Relaxed structures: VW2GeSi5

Films of VW2GeSi5 with (100) faces were cut to different thicknesses. Each has the bulk's composition, and bare surfaces. Indices refer to the conventional cell of the ordered crystal (Fmm2). The in-plane lattice was held at the bulk's, and all atoms relaxed.

VW2GeSi5 (Fmm2), relaxed in PBEsol:
{"group": "Fmm2", "cell": {"a": 4.52, "b": 13.567, "c": 7.849}, "sites": [["Ge", "4a", 0, 0, 0.665], ["Si", "4a", 0, 0, 0.9987], ["Si", "8c", 0, 0.1641, 0.1694], ["Si", "8c", 0, 0.1669, 0.4975], ["V", "4a", 0, 0, 0.3328], ["W", "8c", 0, 0.1677, 0.8348]]}

The (100) surface of VW2GeSi5 (Fmm2), 4.5 Å film, relaxed in PBEsol:
18
Lattice="7.837 0 0 -3.9062 6.7941 0 0 0 15.2598" pbc="T T F"
Ge 0.54 0.933 6.182
Si 5.793 1.17 6.419
Si 4.604 3.404 6.412
Si 2.075 3.587 6.421
Si -1.873 5.605 6.419
Si 0.656 5.688 6.412
W 3.205 1.178 6.701
W -0.576 3.366 6.701
V 3.264 5.642 6.973
V 1.299 2.245 8.287
W 5.171 4.575 8.559
W 1.389 6.763 8.559
Si 2.639 0.007 8.848
Si 0.11 0.19 8.839
Si 3.999 2.208 8.841
Si -1.309 2.291 8.848
Si -0.079 4.567 8.841
Ge 2.505 4.33 9.078

The (100) surface of VW2GeSi5 (Fmm2), 4.5 Å film, relaxed in r2SCAN:
18
Lattice="7.8539 -0.0144 0 -3.9272 6.8015 0 0 0 15.2598" pbc="T T F"
Ge 0.536 0.926 6.156
Si 5.79 1.151 6.426
Si 4.621 3.403 6.411
Si 2.078 3.592 6.42
Si -1.888 5.594 6.426
Si 0.647 5.702 6.411
W 3.205 1.172 6.688
W -0.582 3.363 6.688
V 3.263 5.639 6.972
V 1.299 2.246 8.288
W 5.169 4.565 8.572
W 1.382 6.757 8.572
Si 2.658 0.009 8.849
Si 0.115 0.199 8.84
Si 4.003 2.186 8.834
Si -1.317 2.308 8.849
Si -0.1 4.559 8.834
Ge 2.499 4.32 9.104

The (100) surface of VW2GeSi5 (Fmm2), 6.8 Å film, spin-polarized, relaxed in PBEsol:
27
Lattice="7.837 0 0 -3.9062 6.7941 0 0 0 17.5196" pbc="T T F"
Ge 0.656 1.134 6.367
Si 5.822 1.128 6.485
Si 1.956 3.382 6.517
Si 4.609 3.424 6.475
Si -1.924 5.609 6.485
Si 0.671 5.702 6.475
W 3.279 1.138 6.633
W -0.648 3.41 6.633
V 3.273 5.657 6.583
Si 0.004 0.007 8.76
Si 2.601 0.033 8.76
W 5.24 0 8.76
V 1.295 2.239 8.76
Si 3.934 2.233 8.76
Si -1.268 2.271 8.76
W -2.612 4.543 8.76
Si -0.025 4.523 8.76
Ge 2.613 4.516 8.76
W 3.279 1.138 10.887
W -0.648 3.41 10.887
V 3.273 5.657 10.936
Si 5.822 1.128 11.035
Si 1.956 3.382 11.002
Si 4.609 3.424 11.045
Si -1.924 5.609 11.035
Si 0.671 5.702 11.045
Ge 0.656 1.134 11.152

The (100) surface of VW2GeSi5 (Fmm2), 6.8 Å film, spin-polarized, relaxed in r2SCAN (doubtful):
27
Lattice="7.8539 -0.0144 0 -3.9272 6.8015 0 0 0 17.5196" pbc="T T F"
Ge 0.662 1.145 6.344
Si 5.82 1.127 6.484
Si 1.946 3.364 6.501
Si 4.63 3.402 6.475
Si -1.924 5.607 6.484
Si 0.642 5.71 6.475
W 3.286 1.131 6.626
W -0.657 3.412 6.626
V 3.269 5.65 6.562
Si 0.013 0.023 8.76
Si 2.618 0.028 8.76
V 1.294 2.237 8.76
Si 3.944 2.216 8.76
Si -1.281 2.283 8.76
Si -0.044 4.524 8.76
Ge 2.602 4.498 8.76
W 5.224 4.536 8.76
W 1.328 6.79 8.76
W 3.286 1.131 10.894
W -0.657 3.412 10.894
Si 5.82 1.127 11.035
Si 1.946 3.364 11.019
Si 4.63 3.402 11.045
Si -1.924 5.607 11.035
Si 0.642 5.71 11.045
V 3.269 5.65 10.958
Ge 0.662 1.145 11.176

The (100) surface of VW2GeSi5 (Fmm2), 9.0 Å film, relaxed in PBEsol:
36
Lattice="7.837 0 0 -3.9062 6.7941 0 0 0 19.7794" pbc="T T F"
Ge 0.659 1.139 6.352
Si 5.826 1.098 6.472
Si 1.962 3.391 6.494
Si 4.601 3.445 6.466
Si -1.952 5.598 6.472
Si 0.694 5.706 6.466
W 3.278 1.14 6.62
W -0.645 3.41 6.62
V 3.272 5.655 6.577
Si 2.594 0.031 8.743
Si 3.925 2.245 8.75
Si -1.266 2.264 8.743
V 1.304 2.254 8.731
Si -0.01 4.521 8.75
Si 3.928 6.789 8.722
W 5.229 0.008 8.78
W -2.599 4.537 8.78
Ge 2.613 4.517 8.77
Ge 0.648 1.12 11.01
W 3.272 1.14 11
Si 5.862 1.124 11.029
W -0.643 3.405 11
Si 4.559 3.428 11.037
Si -1.947 5.642 11.029
Si 0.699 5.661 11.037
V 3.27 5.652 11.048
Si 1.962 3.392 11.057
W 5.226 0.013 13.159
V 1.306 2.258 13.203
W -2.594 4.537 13.159
Si 2.635 0.048 13.313
Si 3.92 2.201 13.307
Si -1.272 2.309 13.313
Si -0.046 4.495 13.307
Si 3.927 6.788 13.285
Ge 2.625 4.536 13.428

The (100) surface of VW2GeSi5 (Fmm2), 9.0 Å film, relaxed in r2SCAN:
36
Lattice="7.8539 -0.0144 0 -3.9272 6.8015 0 0 0 19.7794" pbc="T T F"
Ge 0.662 1.144 6.335
Si 5.829 1.086 6.465
Si 1.956 3.381 6.48
Si 4.606 3.444 6.458
Si -1.963 5.595 6.465
Si 0.69 5.71 6.458
W 3.283 1.133 6.614
W -0.654 3.411 6.614
V 3.27 5.652 6.562
Si 2.601 0.027 8.739
Si 3.93 2.234 8.746
Si -1.273 2.268 8.739
V 1.303 2.251 8.727
Si -0.022 4.52 8.746
Si 3.924 6.783 8.716
W 5.24 -0.002 8.774
W -2.614 4.542 8.774
Ge 2.609 4.51 8.764
Ge 0.646 1.116 11.016
W 3.277 1.134 11.006
Si 5.869 1.112 11.033
W -0.65 3.406 11.006
Si 4.564 3.421 11.04
Si -1.961 5.642 11.033
Si 0.691 5.662 11.04
Si 1.961 3.389 11.063
V 3.266 5.645 11.052
W 5.237 0.003 13.166
V 1.306 2.258 13.217
W -2.607 4.541 13.166
Si 2.643 0.051 13.321
Si 3.927 2.187 13.314
Si -1.273 2.317 13.321
Si -0.062 4.494 13.314
Si 3.919 6.774 13.3
Ge 2.625 4.538 13.444
